Relaxed structures: IrRh3

In IrRh3, every Rh atom was replaced by Pd, Re or Au. Each began in the structure of IrRh3, and the atoms and the lattice relaxed within its symmetry.

IrRh3 (Pm-3m), relaxed in r2SCAN (VASP):
{"group": "Pm-3m", "cell": {"a": 3.815}, "sites": [["Ir", "1a", 0, 0, 0], ["Rh", "3c", 0, 0.5, 0.5]]}

IrRh3 (Pm-3m), relaxed in PBEsol (GPAW):
{"group": "Pm-3m", "cell": {"a": 3.799}, "sites": [["Ir", "1a", 0, 0, 0], ["Rh", "3c", 0, 0.5, 0.5]]}

IrRh3 (Pm-3m), relaxed in SOGGA (VASP):
{"group": "Pm-3m", "cell": {"a": 3.779}, "sites": [["Ir", "1a", 0, 0, 0], ["Rh", "3c", 0, 0.5, 0.5]]}

IrRh3 (Pm-3m), relaxed in LDA (Quantum ESPRESSO):
{"group": "Pm-3m", "cell": {"a": 3.771}, "sites": [["Ir", "1a", 0, 0, 0], ["Rh", "3c", 0, 0.5, 0.5]]}

IrRh3 (Pm-3m), relaxed in HSE06 (VASP):
{"group": "Pm-3m", "cell": {"a": 3.793}, "sites": [["Ir", "1a", 0, 0, 0], ["Rh", "3c", 0, 0.5, 0.5]]}

IrPd3 (Pm-3m), relaxed in r2SCAN (VASP):
{"group": "Pm-3m", "cell": {"a": 3.89}, "sites": [["Ir", "1a", 0, 0, 0], ["Pd", "3c", 0, 0.5, 0.5]]}

IrPd3 (Pm-3m), relaxed in SOGGA (VASP):
{"group": "Pm-3m", "cell": {"a": 3.842}, "sites": [["Ir", "1a", 0, 0, 0], ["Pd", "3c", 0, 0.5, 0.5]]}

IrPd3 (Pm-3m), relaxed in LDA (Quantum ESPRESSO):
{"group": "Pm-3m", "cell": {"a": 3.833}, "sites": [["Ir", "1a", 0, 0, 0], ["Pd", "3c", 0, 0.5, 0.5]]}

IrPd3 (Pm-3m), relaxed in HSE06 (VASP):
{"group": "Pm-3m", "cell": {"a": 3.878}, "sites": [["Ir", "1a", 0, 0, 0], ["Pd", "3c", 0, 0.5, 0.5]]}

IrRe3 (Pm-3m), unstable to distortion according to a learned potential, relaxed in SOGGA (VASP):
{"group": "Pm-3m", "cell": {"a": 3.85}, "sites": [["Ir", "1a", 0, 0, 0], ["Re", "3c", 0, 0.5, 0.5]]}

IrRe3 (Pm-3m), unstable to distortion according to a learned potential, relaxed in LDA (Quantum ESPRESSO):
{"group": "Pm-3m", "cell": {"a": 3.841}, "sites": [["Ir", "1a", 0, 0, 0], ["Re", "3c", 0, 0.5, 0.5]]}

IrAu3 (Pm-3m), relaxed in PBEsol (GPAW):
{"group": "Pm-3m", "cell": {"a": 4.035}, "sites": [["Au", "3c", 0, 0.5, 0.5], ["Ir", "1a", 0, 0, 0]]}

IrAu3 (Pm-3m), relaxed in SOGGA (VASP):
{"group": "Pm-3m", "cell": {"a": 3.998}, "sites": [["Au", "3c", 0, 0.5, 0.5], ["Ir", "1a", 0, 0, 0]]}

IrAu3 (Pm-3m), relaxed in LDA (Quantum ESPRESSO):
{"group": "Pm-3m", "cell": {"a": 3.985}, "sites": [["Au", "3c", 0, 0.5, 0.5], ["Ir", "1a", 0, 0, 0]]}

IrAu3 (Pm-3m), relaxed in HSE06 (VASP):
{"group": "Pm-3m", "cell": {"a": 4.044}, "sites": [["Au", "3c", 0, 0.5, 0.5], ["Ir", "1a", 0, 0, 0]]}

IrPd3 (Pm-3m), held on the lattice of IrRh3, relaxed in r2SCAN (VASP):
{"group": "Pm-3m", "cell": {"a": 3.815}, "sites": [["Ir", "1a", 0, 0, 0], ["Pd", "3c", 0, 0.5, 0.5]]}

IrPd3 (Pm-3m), held on the lattice of IrRh3, relaxed in PBEsol (GPAW):
{"group": "Pm-3m", "cell": {"a": 3.799}, "sites": [["Ir", "1a", 0, 0, 0], ["Pd", "3c", 0, 0.5, 0.5]]}

IrPd3 (Pm-3m), held on the lattice of IrRh3, relaxed in SOGGA (VASP):
{"group": "Pm-3m", "cell": {"a": 3.779}, "sites": [["Ir", "1a", 0, 0, 0], ["Pd", "3c", 0, 0.5, 0.5]]}

IrPd3 (Pm-3m), held on the lattice of IrRh3, relaxed in LDA (Quantum ESPRESSO):
{"group": "Pm-3m", "cell": {"a": 3.771}, "sites": [["Ir", "1a", 0, 0, 0], ["Pd", "3c", 0, 0.5, 0.5]]}

IrPd3 (Pm-3m), held on the lattice of IrRh3, relaxed in HSE06 (VASP):
{"group": "Pm-3m", "cell": {"a": 3.793}, "sites": [["Ir", "1a", 0, 0, 0], ["Pd", "3c", 0, 0.5, 0.5]]}
